Relaxed structures: Cu4SbAs

One point defect at a time was put into Cu4SbAs: Cu vacancy (next to 2 As, 8 Cu and 2 Sb); Cu vacancy (next to 1 As, 4 Cu and 4 Sb); Sb vacancy. The perfect cell has 24 atoms. Its lattice was held, and the atoms relaxed.

Cu4SbAs (P4mm), relaxed in PBEsol (VASP):
{"group": "P4mm", "cell": {"a": 3.867, "c": 5.946}, "sites": [["As", "1a", 0, 0, 0.7084], ["Cu", "1a", 0, 0, 0.2845], ["Cu", "1b", 0.5, 0.5, 0.7255], ["Cu", "2c", 0, 0.5, 0.9899], ["Sb", "1b", 0.5, 0.5, 0.3017]]}

A neutral Cu vacancy (next to 2 As, 8 Cu and 2 Sb) in Cu4SbAs (P4mm), 24-atom cell, relaxed in PBEsol (VASP):
{"group": "Imm2", "cell": {"a": 7.734, "b": 7.734, "c": 11.893}, "sites": [["As", "4c", 0.2374, 0.5, 0.8986], ["As", "4c", 0.2441, 0, 0.895], ["Cu", "2a", 0, 0, 0.7501], ["Cu", "2b", 0, 0.5, 0.2703], ["Cu", "2b", 0, 0.5, 0.7572], ["Cu", "4c", 0.2326, 0.5, 0.1083], ["Cu", "4c", 0.2342, 0.5, 0.6057], ["Cu", "4d", 0, 0.1779, 0.3632], ["Cu", "4d", 0, 0.243, 0.8993], ["Cu", "8e", 0.2341, 0.2474, 0.7555], ["Sb", "4d", 0, 0.2283, 0.1168], ["Sb", "4d", 0, 0.2433, 0.5858]]}

A neutral Cu vacancy (next to 1 As, 4 Cu and 4 Sb) in Cu4SbAs (P4mm), 24-atom cell, relaxed in PBEsol (VASP):
{"group": "I4mm", "cell": {"a": 7.734, "c": 11.893}, "sites": [["As", "2a", 0, 0, 0.146], ["As", "2a", 0, 0, 0.6433], ["As", "4b", 0, 0.5, 0.1459], ["Cu", "2a", 0, 0, 0.8534], ["Cu", "4b", 0, 0.5, 0.3586], ["Cu", "8c", 0.2467, 0.2467, 0.1381], ["Cu", "8d", 0, 0.2464, 0.0024], ["Cu", "8d", 0, 0.2507, 0.5066], ["Sb", "8c", 0.2447, 0.2447, 0.3505]]}

A neutral Sb vacancy in Cu4SbAs (P4mm), 24-atom cell, relaxed in PBEsol (VASP):
{"group": "I4mm", "cell": {"a": 7.734, "c": 11.893}, "sites": [["As", "8c", 0.2437, 0.2437, 0.397], ["Cu", "2a", 0, 0, 0.394], ["Cu", "2a", 0, 0, 0.8877], ["Cu", "4b", 0, 0.5, 0.3855], ["Cu", "8c", 0.2398, 0.2398, 0.6075], ["Cu", "8d", 0, 0.2444, 0.7557], ["Cu", "8d", 0, 0.249, 0.253], ["Sb", "2a", 0, 0, 0.0983], ["Sb", "4b", 0, 0.5, 0.0989]]}
